Relaxed structures: VTaO4

In VTaO4, every V atom was replaced by Sc or Ru. Each began in the structure of VTaO4, and the atoms and the lattice relaxed within its symmetry.

ScTaO4 (Cmmm), relaxed in PBE (VASP):
{"group": "Cmmm", "cell": {"a": 6.72, "b": 6.94, "c": 3.137}, "sites": [["O", "4h", 0.2062, 0.5, 0.5], ["O", "4i", 0, 0.1861, 0], ["Sc", "2b", 0, 0.5, 0], ["Ta", "2d", 0, 0, 0.5]]}

ScTaO4 (Cmmm), held on the lattice of VTaO4, relaxed in PBE (VASP):
{"group": "Cmmm", "cell": {"a": 6.617, "b": 6.742, "c": 3.036}, "sites": [["O", "4h", 0.2065, 0.5, 0.5], ["O", "4i", 0, 0.1911, 0], ["Sc", "2b", 0, 0.5, 0], ["Ta", "2d", 0, 0, 0.5]]}
